Relaxed structures: ZrCl2

In ZrCl2, a fraction x of the Zr atoms was replaced by Hf. Every composition used one cell of 12 atoms with 4 of these sites, and the atoms and the lattice relaxed.

ZrCl2 (Fmm2), relaxed in rVV10 (our DFT code):
{"group": "Fmm2", "cell": {"a": 3.433, "b": 13.053, "c": 5.924}, "sites": [["Cl", "8c", 0, 0.1329, 0.3335], ["Zr", "4a", 0, 0, 0.9998]]}

ZrCl2 (started in Fmm2), relaxed in r2SCAN+D3(BJ) (GPAW):
{"group": "Cm", "cell": {"a": 5.849, "b": 3.388, "c": 7.123, "beta": 114.16}, "sites": [["Cl", "2a", 0.2024, 0, 0.7371], ["Cl", "2a", 0.4646, 0, 0.2629], ["Zr", "2a", 0.4998, 0.5, 0]]}

ZrCl2 (started in Fmm2), relaxed in LDA (SIESTA):
{"group": "Cm", "cell": {"a": 5.765, "b": 3.34, "c": 6.962, "beta": 114.44}, "sites": [["Cl", "2a", 0.2004, 0, 0.7335], ["Cl", "2a", 0.4666, 0, 0.2665], ["Zr", "2a", 0.4998, 0.5, 0]]}

HfZrCl4 (Pm), relaxed in rVV10 (our DFT code):
{"group": "Pm", "cell": {"a": 5.867, "b": 3.397, "c": 7.154, "beta": 113.61}, "sites": [["Cl", "1a", 0.1996, 0, 0.7328], ["Cl", "1a", 0.4606, 0, 0.2672], ["Cl", "1b", 0.7073, 0.5, 0.735], ["Cl", "1b", 0.9662, 0.5, 0.265], ["Hf", "1a", 0.0017, 0, 0], ["Zr", "1b", 0.4982, 0.5, 0]]}

Hf3ZrCl8 (Cm), relaxed in r2SCAN+D3(BJ) (GPAW):
{"group": "Cm", "cell": {"a": 11.548, "b": 6.687, "c": 7.108, "beta": 112.67}, "sites": [["Cl", "2a", 0.105, 0.5, 0.7398], ["Cl", "2a", 0.106, 0, 0.7376], ["Cl", "2a", 0.2286, 0.5, 0.2604], ["Cl", "2a", 0.2305, 0, 0.2621], ["Cl", "4b", 0.3537, 0.2477, 0.7377], ["Cl", "4b", 0.4782, 0.2477, 0.2624], ["Hf", "2a", 0.4991, 0, 0], ["Hf", "4b", 0.2503, 0.2487, 0], ["Zr", "2a", 0.4999, 0.5, 0]]}

Hf3ZrCl8 (Cm), relaxed in LDA (SIESTA):
{"group": "Cm", "cell": {"a": 11.355, "b": 6.575, "c": 6.893, "beta": 112.9}, "sites": [["Cl", "2a", 0.2683, 0, 0.7333], ["Cl", "2a", 0.2709, 0.5, 0.7361], ["Cl", "2a", 0.3945, 0, 0.2669], ["Cl", "2a", 0.3956, 0.5, 0.2637], ["Cl", "4b", 0.0211, 0.2472, 0.7331], ["Cl", "4b", 0.1473, 0.2472, 0.2668], ["Hf", "2a", 0.0009, 0, 0.0001], ["Hf", "4b", 0.2496, 0.2488, 0], ["Zr", "2a", 0, 0.5, 0]]}

HfCl2 (Cm), relaxed in rVV10 (our DFT code) (doubtful):
{"group": "Cm", "cell": {"a": 5.805, "b": 3.362, "c": 7.161, "beta": 113.12}, "sites": [["Cl", "2a", 0.2043, 0, 0.7333], ["Cl", "2a", 0.4627, 0, 0.2667], ["Hf", "2a", 0.4999, 0.5, 0]]}
